Crystal record: Ni3CuInBi (P-6m2)

The starting structure is that of Ni2In (P6_3/mmc), with 1/2 of the In replaced by Bi and 1/4 of the Ni replaced by Cu in one ordered arrangement.

Our DFT code relaxed the cell in r2SCAN, with our DFT code's soft PAW datasets, plane waves to 500 eV, Gaussian smearing of 0.1 eV. A copy was also relaxed with the hybrid HSE06 (our DFT code), PBEsol (our DFT code) and the hybrid HISS+SOC (our DFT code).

Computing times, on virtual CPUs of a shared AMD EPYC server
Method | k-points | One run
r2SCAN (our DFT code) | 9×9×7 | 56 s on 1 CPU
r2SCAN (GPAW) | 9×9×7 | not given
PBEsol (our DFT code) | 9×9×7 | 34 s on 1 CPU
OFR2 (VASP) | 9×9×7 | not given
r2SCAN (our DFT code, second run) | 9×9×7 | 36 s on 1 CPU
HSE06 (our DFT code) | 7×7×6 | 62 s on 4 CPUs
HISS+SOC (our DFT code) | 7×7×6 | 2.5 min on 12 CPUs
RPA@r2SCAN (VASP) | n/a | not given
One run is the wall time to compute the 6-atom cell from scratch, at fixed geometry with those k-points, plus any analysis of its bands, orbitals and charges, which differs between methods. The RPA's time for a cell covers about twenty starts of its program, on the primitive cell and several k-meshes, which count as one run.

A machine-learned potential finds that this structure, once disturbed, distorts and gains at least 79 meV per atom. The properties listed below are for a state with no moment on Ni. HSE06 tends to make a metal's bands too wide and its moments too large, so a GGA is often nearer to measurement. HISS+SOC tends to make a metal's bands too wide and its moments too large, so a GGA is often nearer to measurement. HISS is a doubly range-separated hybrid on PBE, with exact exchange only at middle range. The density of states is a broadened average over interpolated bands, and can be 20% or more from the value at the Fermi level itself.

Method | Formation energy (eV/atom) | Volume per atom (Å³) | Density of states at E_F (states/eV per atom) | Highest phonon at Γ (cm⁻¹)
r2SCAN | 0.204 | 14.79 | 0.47 | n/a
HSE06 | 0.099 | 14.77 | 0.31 | 216
PBEsol | 0.144 | 14.57 | 0.48 | 218
HISS+SOC | n/a | 14.52 | 0.29 | n/a

It has no band gap in r2SCAN, and the states at the Fermi level are mainly Ni d. It has none in HSE06 or HISS+SOC either.

At 0 K, PBEsol finds it unstable against strain. In r2SCAN it is unstable against its elements. The RPA's numerical error is about 5 meV per atom in a crystal with a clear gap and 15 in one without, or at times three times that, so it doesn't resolve smaller differences. Its formation energies count from magnetic elements whose own energies can be 0.1 to 0.2 eV per atom off. In RPA@r2SCAN (VASP), at the r2SCAN geometry, this crystal's formation energy from the elements is 0.086 eV/atom.

The crystal is hexagonal (P-6m2). Its primitive cell in POSCAR format:
Ni3CuInBi
1.0
4.3892 0 0
-2.1946 3.8011 0
0 0 5.3188
Ni Cu In Bi
3 1 1 1
Direct
0 0 0.2403
0 0 0.7597
0.3333 0.6667 0
0.6667 0.3333 0.5
0.6667 0.3333 0
0.3333 0.6667 0.5